Relaxed structures: ZnSiO3

A uniaxial stress strained ZnSiO3 along [0001]. Positive strain is tensile. Indices refer to the conventional cell of the ordered crystal (R32). The atoms and the rest of the lattice relaxed, so that the only stress is the imposed one.

ZnSiO3 (R32), +1.2% uniaxial strain along [0001], relaxed in PBE (VASP):
{"group": "R32", "cell": {"a": 4.959, "c": 13.049}, "sites": [["O", "9d", 0, 0.732, 0], ["O", "9e", 0, 0.362, 0.5], ["Si", "6c", 0, 0, 0.1006], ["Zn", "6c", 0, 0, 0.3876]]}

ZnSiO3 (R32), +2.4% uniaxial strain along [0001], relaxed in PBE (VASP):
{"group": "R32", "cell": {"a": 4.949, "c": 13.204}, "sites": [["O", "9d", 0, 0.7316, 0], ["O", "9e", 0, 0.3624, 0.5], ["Si", "6c", 0, 0, 0.1003], ["Zn", "6c", 0, 0, 0.3883]]}

ZnSiO3 (R32), +3.6% uniaxial strain along [0001], relaxed in PBE (VASP):
{"group": "R32", "cell": {"a": 4.939, "c": 13.359}, "sites": [["O", "9d", 0, 0.7312, 0], ["O", "9e", 0, 0.3628, 0.5], ["Si", "6c", 0, 0, 0.1], ["Zn", "6c", 0, 0, 0.3889]]}

ZnSiO3 (R32), +3.6% uniaxial strain along [0001], other dimensions held, relaxed in PBE (VASP):
{"group": "R32", "cell": {"a": 4.97, "c": 13.359}, "sites": [["O", "9d", 0, 0.732, 0], ["O", "9e", 0, 0.3637, 0.5], ["Si", "6c", 0, 0, 0.1002], ["Zn", "6c", 0, 0, 0.3877]]}
